Trigonal Cr8C3N5 from first principles

This crystal was built from Mo8C3N5 (P3m1; itself made from MoN by substitution) by replacing Mo by Cr.

How was it computed?
VASP relaxed the cell in PBEsol, with PBE PAW potentials (C, N, Cr_pv), a 520 eV cutoff, Gaussian smearing of 0.1 eV. A copy was also relaxed with the machine-learned potential MACE-MPA-0.

Computing times, on virtual CPUs of a shared server
Method | k-points | One run
PBEsol (VASP) | 12×12×1 | 7 min on 4 CPUs
r2SCAN (VASP) | 12×12×1 | 38 min on 2 CPUs
MACE-MPA-0 | n/a | 2.2 s on 1 CPU
One run is the wall time to compute the 16-atom cell from scratch, at fixed geometry with those k-points, plus any analysis of its bands, orbitals and charges, which differs between methods.

The properties listed below are for a state with no moment on Cr. The formation energy's elemental references include diamond-cubic C.

Where are the atoms?
The crystal is trigonal (P3m1). Its primitive cell in extended XYZ format, in Å:
16
Lattice="0 -2.3056 1.3311 0 2.3056 1.3311 -20.6156 0 0" pbc="T T T"
C -6.413 0 0
C -9.013 0 0
C -11.649 -0.769 1.331
N -3.803 -0.769 1.331
N -1.277 -0.769 1.331
N -14.206 -0.769 1.331
N -16.785 0 0
N -19.313 0 0
Cr -2.547 0.769 1.331
Cr -7.713 0.769 1.331
Cr -5.114 0.769 1.331
Cr -20.606 0.769 1.331
Cr -12.932 0.769 1.331
Cr -18.047 0.769 1.331
Cr -15.491 0.769 1.331
Cr -10.324 0.769 1.331

What does the calculation predict?
Method | Formation energy (eV/atom) | Volume per atom (Å³) | Bulk modulus (GPa)
PBEsol | −0.528 | 7.91 | n/a
MACE-MPA-0 | −0.310 | 8.11 | 283

It has no band gap in PBEsol. Local-orbital PBEsol in the program SIESTA disagrees on the formation energy, giving −0.662 eV/atom.

What is known of its stability?
At 0 K, MACE-MPA-0 finds no imaginary vibration at the zone centre.